Relaxed structures: Sb2SeTe2

In Sb2SeTe2, one Sb atom in 14 was replaced by Mn, Hf or Hg. All runs used one cell of 35 atoms, in which the atoms and the lattice relaxed.

Sb2SeTe2 (R-3m), relaxed in rVV10:
{"group": "R-3m", "cell": {"a": 4.299, "c": 30.152}, "sites": [["Sb", "6c", 0, 0, 0.3938], ["Se", "3a", 0, 0, 0], ["Te", "6c", 0, 0, 0.2147]]}

Mn substituting for Sb in Sb2SeTe2 (R-3m), 1 in 14, spin-polarized, relaxed in rVV10:
{"group": "R3", "cell": {"a": 11.3, "c": 30.079}, "sites": [["Mn", "3a", 0, 0, 0.0421], ["Sb", "3a", 0, 0, 0.8223], ["Sb", "9b", 0.0491, 0.8119, 0.4891], ["Sb", "9b", 0.0513, 0.8098, 0.7003], ["Sb", "9b", 0.1406, 0.4254, 0.034], ["Sb", "9b", 0.1446, 0.4286, 0.8215], ["Se", "3a", 0, 0, 0.4293], ["Se", "9b", 0.0422, 0.8271, 0.0907], ["Se", "9b", 0.1425, 0.4269, 0.4288], ["Te", "3a", 0, 0, 0.2144], ["Te", "3a", 0, 0, 0.6423], ["Te", "9b", 0.0478, 0.8091, 0.8808], ["Te", "9b", 0.0492, 0.8097, 0.309], ["Te", "9b", 0.1402, 0.4298, 0.2141], ["Te", "9b", 0.1588, 0.4492, 0.6484]]}

Mn substituting for Sb in Sb2SeTe2 (R-3m), 1 in 14, spin-polarized, relaxed in r2SCAN+D3(BJ):
{"group": "R3", "cell": {"a": 11.032, "c": 30.276}, "sites": [["Mn", "3a", 0, 0, 0.4711], ["Sb", "3a", 0, 0, 0.2498], ["Sb", "9b", 0.0487, 0.8119, 0.9157], ["Sb", "9b", 0.0519, 0.81, 0.1304], ["Sb", "9b", 0.1394, 0.425, 0.464], ["Sb", "9b", 0.145, 0.4292, 0.2486], ["Se", "3a", 0, 0, 0.8584], ["Se", "9b", 0.0441, 0.8224, 0.521], ["Se", "9b", 0.1414, 0.4278, 0.8575], ["Te", "3a", 0, 0, 0.0741], ["Te", "3a", 0, 0, 0.6405], ["Te", "9b", 0.0474, 0.8086, 0.7405], ["Te", "9b", 0.0474, 0.8087, 0.3068], ["Te", "9b", 0.1417, 0.4301, 0.6395], ["Te", "9b", 0.1521, 0.4409, 0.0781]]}

Hf substituting for Sb in Sb2SeTe2 (R-3m), 1 in 14, relaxed in rVV10:
{"group": "R3", "cell": {"a": 11.432, "c": 29.943}, "sites": [["Hf", "3a", 0, 0, 0.6703], ["Sb", "3a", 0, 0, 0.893], ["Sb", "9b", 0.0445, 0.2386, 0.3477], ["Sb", "9b", 0.0503, 0.2402, 0.5572], ["Sb", "9b", 0.1442, 0.7175, 0.6806], ["Sb", "9b", 0.1498, 0.7207, 0.8922], ["Se", "3a", 0, 0, 0.2861], ["Se", "9b", 0.0493, 0.2402, 0.9524], ["Se", "9b", 0.1596, 0.7089, 0.2897], ["Te", "3a", 0, 0, 0.0703], ["Te", "3a", 0, 0, 0.499], ["Te", "9b", 0.0441, 0.2358, 0.1675], ["Te", "9b", 0.0446, 0.2235, 0.7342], ["Te", "9b", 0.1427, 0.7136, 0.5009], ["Te", "9b", 0.1435, 0.7165, 0.0714]]}

Hf substituting for Sb in Sb2SeTe2 (R-3m), 1 in 14, relaxed in r2SCAN+D3(BJ):
{"group": "R3", "cell": {"a": 11.186, "c": 30.008}, "sites": [["Hf", "3a", 0, 0, 0.528], ["Sb", "3a", 0, 0, 0.7514], ["Sb", "9b", 0.0444, 0.2384, 0.2028], ["Sb", "9b", 0.0505, 0.2393, 0.4164], ["Sb", "9b", 0.1436, 0.7172, 0.5357], ["Sb", "9b", 0.1503, 0.7217, 0.7509], ["Se", "3a", 0, 0, 0.1432], ["Se", "9b", 0.0478, 0.2392, 0.8094], ["Se", "9b", 0.16, 0.7091, 0.1465], ["Te", "3a", 0, 0, 0.3591], ["Te", "3a", 0, 0, 0.9242], ["Te", "9b", 0.0444, 0.2356, 0.0277], ["Te", "9b", 0.0458, 0.2268, 0.5891], ["Te", "9b", 0.1428, 0.7139, 0.3607], ["Te", "9b", 0.1439, 0.7161, 0.9254]]}

Hg substituting for Sb in Sb2SeTe2 (R-3m), 1 in 14, relaxed in rVV10:
{"group": "R3", "cell": {"a": 11.334, "c": 30.153}, "sites": [["Hg", "3a", 0, 0, 0.4532], ["Sb", "3a", 0, 0, 0.2523], ["Sb", "9b", 0.0433, 0.8059, 0.9173], ["Sb", "9b", 0.0501, 0.8113, 0.1303], ["Sb", "9b", 0.1409, 0.4285, 0.4634], ["Sb", "9b", 0.1437, 0.4303, 0.2508], ["Se", "3a", 0, 0, 0.8581], ["Se", "9b", 0.0475, 0.8123, 0.5243], ["Se", "9b", 0.1428, 0.4293, 0.8577], ["Te", "3a", 0, 0, 0.0724], ["Te", "3a", 0, 0, 0.6432], ["Te", "9b", 0.0454, 0.8075, 0.7387], ["Te", "9b", 0.0476, 0.809, 0.3099], ["Te", "9b", 0.1341, 0.4184, 0.0717], ["Te", "9b", 0.1433, 0.4289, 0.6427]]}
